Relaxed structures: Nb3MoRu

In Nb3MoRu, one Mo atom in 6 was replaced by V or W. All runs used one cell of 30 atoms, in which the atoms and the lattice relaxed.

Nb3MoRu (C2/c), relaxed in r2SCAN:
{"group": "C2/c", "cell": {"a": 4.526, "b": 16.21, "c": 4.517, "beta": 90.05}, "sites": [["Mo", "4e", 0, 0.3486, 0.75], ["Nb", "4e", 0, 0.0547, 0.25], ["Nb", "4e", 0, 0.2501, 0.25], ["Nb", "4e", 0, 0.4459, 0.25], ["Ru", "4e", 0, 0.1508, 0.75]]}

Nb3MoRu (C2/c), relaxed in PBEsol:
{"group": "C2/c", "cell": {"a": 4.495, "b": 16.072, "c": 4.485, "beta": 90.03}, "sites": [["Mo", "4e", 0, 0.3488, 0.75], ["Nb", "4e", 0, 0.0544, 0.25], ["Nb", "4e", 0, 0.2501, 0.25], ["Nb", "4e", 0, 0.4461, 0.25], ["Ru", "4e", 0, 0.1506, 0.75]]}

Nb3MoRu (C2/c), relaxed in HSE06:
{"group": "C2/c", "cell": {"a": 4.501, "b": 16.165, "c": 4.496, "beta": 90.02}, "sites": [["Mo", "4e", 0, 0.3483, 0.75], ["Nb", "4e", 0, 0.0551, 0.25], ["Nb", "4e", 0, 0.2501, 0.25], ["Nb", "4e", 0, 0.4457, 0.25], ["Ru", "4e", 0, 0.1511, 0.75]]}

Nb3MoRu (C2/c), relaxed in HSEsol:
{"group": "C2/c", "cell": {"a": 4.474, "b": 16.057, "c": 4.467, "beta": 90.04}, "sites": [["Mo", "4e", 0, 0.3483, 0.75], ["Nb", "4e", 0, 0.055, 0.25], ["Nb", "4e", 0, 0.2501, 0.25], ["Nb", "4e", 0, 0.4457, 0.25], ["Ru", "4e", 0, 0.1511, 0.75]]}

V substituting for Mo in Nb3MoRu (C2/c), 1 in 6, relaxed in r2SCAN:
30
Lattice="4.5187 0 -4.5141 -2.2569 -8.0934 -4.5116 -2.2569 8.0934 -4.5116" pbc="T T T"
Nb 0.013 0.895 -12.408
Nb 0.004 -0.883 -10.153
Ru 0.004 2.44 -10.153
Nb -2.255 0.885 -10.144
Mo 0.002 -5.642 -7.897
Nb 2.274 -4.051 -7.896
Nb -2.256 -4.044 -7.896
Ru 0.003 -2.441 -7.897
Nb -2.256 -0.866 -7.896
Nb 2.255 -0.872 -7.902
Nb -0.005 0.895 -7.898
V -2.256 2.446 -7.896
Mo 2.263 2.451 -7.897
Nb -0.01 4.043 -7.899
Ru 2.261 5.653 -7.897
Nb -2.258 4.035 -5.652
Ru -2.251 -5.655 -5.633
Nb 0.004 -4.059 -5.629
Mo -2.257 -2.451 -5.642
Mo 2.261 -2.448 -5.641
Nb 0.003 -0.889 -5.64
Nb -2.256 0.885 -5.647
Nb 2.261 0.876 -5.641
Ru -0.004 2.438 -5.647
Nb 2.261 4.045 -5.641
Mo 0.002 5.643 -5.639
Ru 0.001 -2.448 -3.384
Nb 2.266 -0.872 -3.381
Nb 0.001 0.883 -3.384
Nb -0.001 -0.889 -1.128

V substituting for Mo in Nb3MoRu (C2/c), 1 in 6, relaxed in PBEsol:
30
Lattice="4.4895 0 -4.4807 -2.2415 -8.0225 -4.4774 -2.2415 8.0225 -4.4774" pbc="T T T"
Nb 0.015 0.881 -12.315
Nb 0.005 -0.869 -10.077
Nb -2.239 0.873 -10.067
Ru 0.005 2.415 -10.077
Mo 0.003 -5.596 -7.838
Nb -2.24 -4.009 -7.836
Nb 2.26 -4.016 -7.836
Ru 0.004 -2.416 -7.837
Nb -2.24 -0.855 -7.836
Nb 2.242 -0.861 -7.843
Nb -0.005 0.881 -7.839
V -2.24 2.422 -7.836
Mo 2.248 2.426 -7.838
Nb -0.008 4.007 -7.839
Ru 2.247 5.606 -7.839
Ru -2.235 -5.609 -5.59
Nb 0.004 -4.023 -5.586
Mo -2.241 -2.426 -5.599
Mo 2.246 -2.424 -5.599
Nb 0.004 -0.874 -5.598
Nb -2.241 0.873 -5.605
Nb 2.246 0.863 -5.599
Ru -0.003 2.413 -5.605
Nb -2.243 3.999 -5.609
Nb 2.246 4.009 -5.599
Mo 0.003 5.597 -5.596
Ru 0.002 -2.423 -3.359
Nb 2.251 -0.861 -3.356
Nb 0.002 0.869 -3.359
Nb 0 -0.874 -1.12

V substituting for Mo in Nb3MoRu (C2/c), 1 in 6, relaxed in HSE06:
30
Lattice="4.4925 0 -4.4901 -2.2457 -8.0714 -4.4896 -2.2457 8.0714 -4.4896" pbc="T T T"
Nb 0.011 0.902 -12.345
Nb 0.001 -0.89 -10.102
Nb -2.246 0.888 -10.092
Ru 0.001 2.437 -10.102
Mo -0.001 -5.622 -7.858
Nb -2.245 -4.033 -7.857
Nb 2.261 -4.041 -7.855
Ru 0 -2.438 -7.858
Nb -2.245 -0.871 -7.857
Nb 2.24 -0.875 -7.861
Nb -0.009 0.902 -7.858
V -2.245 2.446 -7.857
Mo 2.248 2.45 -7.857
Nb -0.014 4.03 -7.859
Ru 2.247 5.634 -7.857
Ru -2.242 -5.635 -5.607
Nb 0.002 -4.049 -5.598
Mo -2.246 -2.45 -5.614
Mo 2.246 -2.447 -5.612
Nb 0.001 -0.895 -5.613
Nb -2.245 0.888 -5.621
Nb 2.246 0.878 -5.612
Ru -0.003 2.436 -5.617
Nb -2.248 4.022 -5.627
Nb 2.246 4.035 -5.612
Mo 0.001 5.622 -5.611
Ru 0 -2.443 -3.367
Nb 2.253 -0.875 -3.364
Nb 0 0.889 -3.367
Nb -0.001 -0.895 -1.122

W substituting for Mo in Nb3MoRu (C2/c), 1 in 6, relaxed in r2SCAN:
30
Lattice="4.5289 0 -4.5209 -2.262 -8.1058 -4.5184 -2.262 8.1058 -4.5184" pbc="T T T"
Nb 0 0.884 -12.428
Nb 0.004 -0.889 -10.168
Nb -2.26 0.873 -10.172
Ru 0.004 2.444 -10.168
Mo 0.001 -5.651 -7.911
Nb -2.261 -4.049 -7.908
Nb 2.263 -4.049 -7.91
Ru 0.001 -2.442 -7.91
Nb -2.261 -0.869 -7.908
Nb 2.267 -0.878 -7.909
Nb 0.007 0.884 -7.908
W -2.261 2.452 -7.908
Mo 2.269 2.455 -7.907
Nb 0.006 4.057 -7.908
Ru 2.268 5.664 -7.908
Nb 0.002 -4.053 -5.653
Ru -2.261 -5.661 -5.648
Mo -2.262 -2.454 -5.65
Mo 2.266 -2.454 -5.65
Nb 0.003 -0.887 -5.648
Nb -2.261 0.873 -5.643
Nb 2.266 0.877 -5.65
Ru 0.001 2.445 -5.65
Nb -2.261 4.053 -5.644
Nb 2.266 4.051 -5.65
Mo 0.002 5.652 -5.648
Ru 0.001 -2.446 -3.389
Nb 2.264 -0.878 -3.391
Nb 0.001 0.886 -3.389
Nb -0.001 -0.887 -1.131

W substituting for Mo in Nb3MoRu (C2/c), 1 in 6, relaxed in PBEsol:
30
Lattice="4.4977 0 -4.4883 -2.247 -8.0373 -4.4865 -2.247 8.0373 -4.4865" pbc="T T T"
Nb -0.002 0.87 -12.34
Nb 0.003 -0.876 -10.096
Nb -2.246 0.863 -10.1
Ru 0.003 2.419 -10.096
Mo 0 -5.607 -7.855
Nb -2.246 -4.015 -7.852
Nb 2.247 -4.014 -7.854
Ru 0 -2.417 -7.854
Nb -2.246 -0.86 -7.852
Nb 2.251 -0.867 -7.852
Nb 0.007 0.87 -7.852
W -2.246 2.427 -7.852
Mo 2.253 2.43 -7.851
Nb 0.006 4.023 -7.852
Ru 2.252 5.62 -7.852
Ru -2.247 -5.618 -5.608
Nb 0.001 -4.018 -5.613
Mo -2.247 -2.429 -5.61
Mo 2.25 -2.43 -5.609
Nb 0.002 -0.874 -5.608
Nb -2.246 0.863 -5.603
Nb 2.25 0.866 -5.609
Ru 0.001 2.42 -5.609
Nb -2.246 4.019 -5.604
Nb 2.25 4.017 -5.609
Mo 0.002 5.608 -5.608
Ru 0.001 -2.42 -3.365
Nb 2.248 -0.867 -3.367
Nb 0.001 0.873 -3.365
Nb -0.001 -0.874 -1.123

W substituting for Mo in Nb3MoRu (C2/c), 1 in 6, relaxed in HSE06:
30
Lattice="4.5031 0 -4.4987 -2.2509 -8.0827 -4.498 -2.2509 8.0827 -4.498" pbc="T T T"
Nb -0.005 0.887 -12.37
Nb 0.001 -0.894 -10.121
Nb -2.251 0.873 -10.127
Ru 0.001 2.442 -10.121
Mo -0.001 -5.629 -7.874
Nb -2.251 -4.038 -7.872
Nb 2.248 -4.037 -7.873
Ru -0.001 -2.44 -7.874
Nb -2.251 -0.869 -7.872
Nb 2.253 -0.878 -7.871
Nb 0.007 0.887 -7.872
W -2.251 2.449 -7.872
Mo 2.254 2.453 -7.87
Nb 0.005 4.046 -7.871
Ru 2.254 5.643 -7.871
Ru -2.25 -5.64 -5.622
Nb 0 -4.04 -5.628
Mo -2.251 -2.452 -5.624
Mo 2.252 -2.452 -5.623
Nb 0.002 -0.892 -5.622
Nb -2.25 0.873 -5.616
Nb 2.252 0.878 -5.623
Ru 0 2.442 -5.624
Nb -2.25 4.042 -5.617
Nb 2.252 4.039 -5.623
Mo 0.001 5.63 -5.621
Ru 0 -2.444 -3.374
Nb 2.251 -0.878 -3.375
Nb 0 0.891 -3.374
Nb -0.001 -0.892 -1.126

W substituting for Mo in Nb3MoRu (C2/c), 1 in 6, relaxed in HSEsol:
30
Lattice="4.4782 0 -4.4703 -2.2369 -8.0278 -4.4681 -2.2369 8.0278 -4.4681" pbc="T T T"
Nb -0.002 0.879 -12.29
Nb 0.003 -0.886 -10.055
Nb -2.236 0.867 -10.061
Ru 0.003 2.424 -10.055
Mo 0 -5.592 -7.823
Nb -2.236 -4.01 -7.82
Nb 2.236 -4.009 -7.822
Ru 0.001 -2.422 -7.822
Nb -2.236 -0.863 -7.82
Nb 2.242 -0.872 -7.82
Nb 0.009 0.879 -7.82
W -2.236 2.432 -7.82
Mo 2.243 2.436 -7.819
Nb 0.007 4.019 -7.82
Ru 2.243 5.606 -7.82
Ru -2.236 -5.603 -5.585
Nb 0.001 -4.013 -5.591
Mo -2.237 -2.435 -5.587
Mo 2.24 -2.435 -5.587
Nb 0.003 -0.884 -5.585
Nb -2.236 0.867 -5.579
Nb 2.24 0.872 -5.587
Ru 0.001 2.424 -5.587
Nb -2.236 4.015 -5.58
Nb 2.24 4.012 -5.587
Mo 0.002 5.593 -5.585
Ru 0.001 -2.425 -3.352
Nb 2.239 -0.872 -3.353
Nb 0.001 0.883 -3.352
Nb -0.001 -0.884 -1.118
